Relaxed structures: Ba2MgPd4Sb3

One point defect at a time was put into Ba2MgPd4Sb3: Pd-on-Sb antisite (4-fold site); C interstitial; B interstitial. The perfect cell has 30 atoms. Its lattice was held, and the atoms relaxed.

A neutral Pd-on-Sb antisite (4-fold site) in Ba2MgPd4Sb3 (P-4m2), 30-atom cell, relaxed in r2SCAN:
{"group": "C222", "cell": {"a": 6.652, "b": 19.957, "c": 10.851}, "sites": [["Ba", "4k", 0.25, 0.25, 0.7471], ["Ba", "8l", 0.2475, 0.4187, 0.2566], ["Mg", "2a", 0, 0, 0], ["Mg", "4g", 0, 0.3414, 0], ["Pd", "2b", 0, 0.5, 0], ["Pd", "2c", 0, 0.5, 0.5], ["Pd", "2d", 0, 0, 0.5], ["Pd", "4h", 0, 0.1692, 0.5], ["Pd", "4h", 0, 0.3305, 0.5], ["Pd", "4k", 0.25, 0.25, 0.1163], ["Pd", "8l", 0.2435, 0.0832, 0.8697], ["Sb", "4g", 0, 0.1647, 0], ["Sb", "4k", 0.25, 0.25, 0.3692], ["Sb", "8l", 0.2497, 0.0849, 0.6214]]}

A neutral Pd-on-Sb antisite (4-fold site) in Ba2MgPd4Sb3 (P-4m2), 30-atom cell, relaxed in PBEsol:
{"group": "C222", "cell": {"a": 6.584, "b": 19.752, "c": 10.72}, "sites": [["Ba", "4k", 0.25, 0.25, 0.7489], ["Ba", "8l", 0.2472, 0.4191, 0.2558], ["Mg", "2a", 0, 0, 0], ["Mg", "4g", 0, 0.3417, 0], ["Pd", "2b", 0, 0.5, 0], ["Pd", "2c", 0, 0.5, 0.5], ["Pd", "2d", 0, 0, 0.5], ["Pd", "4h", 0, 0.1701, 0.5], ["Pd", "4h", 0, 0.3296, 0.5], ["Pd", "4k", 0.25, 0.25, 0.1163], ["Pd", "8l", 0.244, 0.0827, 0.8684], ["Sb", "4g", 0, 0.1645, 0], ["Sb", "4k", 0.25, 0.25, 0.3671], ["Sb", "8l", 0.2496, 0.0854, 0.6209]]}

A neutral C interstitial in Ba2MgPd4Sb3 (P-4m2), 30-atom cell, relaxed in r2SCAN:
31
Lattice="4.704 4.704 0 -9.408 4.704 0 0 0 10.851" pbc="T T T"
Sb -2.405 2.389 0.036
Mg -9.361 4.719 0.032
Mg -4.69 4.671 0.039
Sb -2.313 7.068 0.032
Mg -0.017 4.798 0.056
Sb -7.05 7.043 0.068
Pd 2.363 4.728 1.346
Pd -7.01 4.695 1.414
Pd -2.364 4.732 1.381
Ba -0.02 2.394 2.783
Ba -4.694 7.089 2.768
Ba -4.724 2.39 2.924
Sb -2.305 4.688 4.073
Sb 2.365 4.728 4.074
Sb -7.102 4.808 4.123
Pd -2.123 2.344 5.444
Pd -4.618 5.019 5.396
Pd -2.716 7.018 5.374
Pd -0.029 0.109 5.484
Pd 2.239 2.432 5.49
Pd 0.044 4.523 5.455
C -5.827 3.463 5.559
Sb 0.18 6.932 6.733
Sb -4.855 7.184 6.933
Sb 0.037 2.333 6.98
Ba -7.002 4.653 8.08
Ba -2.362 4.762 8.069
Ba 2.344 4.725 8.166
Pd -4.714 2.391 9.447
Pd -0.01 2.398 9.65
Pd -4.691 7.043 9.608

A neutral C interstitial in Ba2MgPd4Sb3 (P-4m2), 30-atom cell, relaxed in PBEsol:
31
Lattice="4.6556 4.6556 0 -9.3112 4.6556 0 0 0 10.7197" pbc="T T T"
Sb -2.387 2.375 0.041
Mg -4.626 4.609 0.037
Mg -9.27 4.669 0.031
Sb -2.276 6.981 0.029
Mg -0.027 4.758 0.059
Sb -6.974 6.975 0.066
Pd 2.332 4.686 1.334
Pd -6.935 4.643 1.383
Pd -2.339 4.684 1.406
Ba -0.028 2.376 2.732
Ba -4.643 7.017 2.706
Ba -4.678 2.367 2.903
Sb 2.343 4.674 4.015
Sb -7.045 4.77 4.038
Sb -2.29 4.649 4.062
Pd -4.617 5.016 5.316
Pd -2.726 6.991 5.297
Pd -0.024 0.101 5.418
Pd -2.067 2.31 5.377
Pd 2.225 2.396 5.421
Pd 0.051 4.442 5.386
C -5.756 3.421 5.496
Sb 0.202 6.828 6.626
Sb 0.056 2.29 6.924
Sb -4.824 7.134 6.871
Ba -6.915 4.592 7.998
Ba -2.341 4.709 7.958
Ba 2.313 4.685 8.092
Pd -4.66 2.358 9.294
Pd -0.012 2.38 9.546
Pd -4.636 6.964 9.495

A neutral B interstitial in Ba2MgPd4Sb3 (P-4m2), 30-atom cell, relaxed in r2SCAN:
31
Lattice="4.704 4.704 0 -9.408 4.704 0 0 0 10.851" pbc="T T T"
Sb -2.389 2.302 0.006
Mg -0.017 4.638 0.027
Sb -2.398 6.993 0.004
Mg -4.774 9.312 0.018
Pd -7.057 4.667 1.264
Pd -2.398 4.653 1.337
Pd 2.316 4.669 1.349
Ba -0.035 2.354 2.732
Ba -4.724 6.964 2.753
Ba -0.016 7.046 2.784
Sb -7.078 4.627 3.97
Sb 2.307 4.63 4.033
Sb -2.431 4.637 4.097
Pd -0.023 0.379 5.184
Pd -2.122 6.991 5.34
Pd -0.04 4.793 5.373
Pd -7.13 6.91 5.359
Pd -2.324 2.217 5.461
Pd -4.977 4.781 5.869
Sb -4.66 7.379 6.312
Sb -4.623 2.345 6.846
Sb 0.009 2.449 6.818
B -4.806 5.651 7.788
Ba 2.388 4.673 8.033
Ba -2.213 4.649 8.071
Ba -7.338 4.582 8.16
Pd -4.75 6.852 9.388
Pd -0.03 6.921 9.538
Pd -0.024 2.293 9.552
Mg -4.716 4.601 10.688
Sb -7.056 7.032 10.835

A neutral B interstitial in Ba2MgPd4Sb3 (P-4m2), 30-atom cell, relaxed in PBEsol:
31
Lattice="4.6556 4.6556 0 -9.3112 4.6556 0 0 0 10.7197" pbc="T T T"
Sb -2.37 2.28 0.017
Mg -0.015 4.603 0.05
Pd -6.978 4.614 1.3
Pd -2.397 4.615 1.316
Pd 2.314 4.611 1.325
Ba -0.015 2.306 2.673
Ba -4.669 6.906 2.742
Ba -0.047 6.959 2.746
Sb -6.949 4.55 3.99
Sb -2.393 4.54 4.012
Sb 2.282 4.589 3.972
Pd -0.011 0.377 5.119
Pd 2.19 2.207 5.293
Pd -0.039 4.745 5.315
Pd -2.254 6.816 5.347
Pd -2.343 2.195 5.394
Pd -4.672 4.788 5.678
Sb -4.728 7.357 6.333
Sb -4.643 2.369 6.749
Sb -0.022 2.427 6.754
B -4.68 5.473 7.661
Ba -7.221 4.568 8.002
Ba -2.148 4.586 8.039
Ba 2.314 4.665 7.972
Pd -4.69 6.802 9.18
Pd -0.014 2.272 9.445
Pd -0.036 6.88 9.415
Mg -4.687 4.589 10.557
Sb -6.955 6.941 10.696
Sb -2.395 6.939 10.707
Mg -4.69 9.19 10.703
